Computed properties of NiC2N2SeS (Cm)

This crystal was derived from NiC2N2S2 (C2/m) by replacing 50% of the S by Se in an ordered pattern.

How was it computed?
Structure relaxed by r2SCAN+rVV10 in the program VASP. Also run on that structure: the hybrid HSE06 (VASP). Relaxed separately: rev-vdW-DF2 (VASP).

Computing times, on virtual CPUs of a shared Intel Xeon server
Method | k-points | One run
r2SCAN+rVV10 (VASP) | 7×7×4 | not given
rev-vdW-DF2 (VASP) | 7×7×4 | not given
mBJ (VASP) | 7×7×4 | not given
HSE06 (VASP) | 4×4×2 | not given
HSEsol (VASP) | 4×4×2 | not given
PBEsol+DMFT (w2dynamics) | 10×10×6 | 9.6 min on 8 CPUs
One run is the wall time to compute the 7-atom cell from scratch, at fixed geometry with those k-points, plus any analysis of its bands, orbitals and charges, which differs between methods. DMFT's k-points and times are for primitive cells, which can have fewer atoms, and one run covers its bands and all the iterations of its loop.

The formation energy's elemental references include diamond-cubic C and the S8 molecule. The spins were started parallel, and another order may lie lower.

Where are the atoms?
The crystal is monoclinic (Cm). Its primitive cell in JSON:
{"lattice_angstrom": [[5.2506, -1.8425, 0.2226], [5.2506, 1.8425, 0.2226], [-1.5882, 0.0, 5.8644]], "species": ["C", "C", "N", "N", "Se", "S", "Ni"], "fractional": [[0.2378, 0.2378, 0.787], [0.7565, 0.7565, 0.21], [0.1384, 0.1384, 0.8426], [0.8594, 0.8594, 0.1655], [0.3962, 0.3962, 0.7221], [0.6107, 0.6107, 0.2655], [0.0009, 0.0009, 0.0075]]}

What does the calculation predict?
Property | r2SCAN+rVV10 | HSE06 | rev-vdW-DF2
Band gap (eV) | 1.00 | 2.30 | 0.19
Formation energy (eV/atom) | 0.113 | n/a | 0.227
Spin moment per atom (μB) | 0.29 | 0.29 | 0.29
Volume per atom (Å³) | 16.40 | n/a | 16.38

In r2SCAN+rVV10 the valence edge is mainly Se p and Ni d; the conduction edge is mainly Ni d. BEEF-vdW in the program VASP disagrees on the volume per atom, giving 18.33 Å³. Dynamical mean-field theory (PBEsol+DMFT in w2dynamics; U = 8.9 eV and J = 0.93 eV on Ni d; a static U of 6 eV on N p and 3 eV on S p and 3 eV on Se p) describes the paramagnet at 600 K. Such results depend on U and J, and a gap is typically 0.6 eV off. The paramagnet is an insulator, whose states are 31% Ni d just below the gap and 74% just above. It has a gap of about 2.4 eV and unscreened d moments of up to 1.7 μB.

What is known of its stability?
In r2SCAN+rVV10 it is unstable against its elements.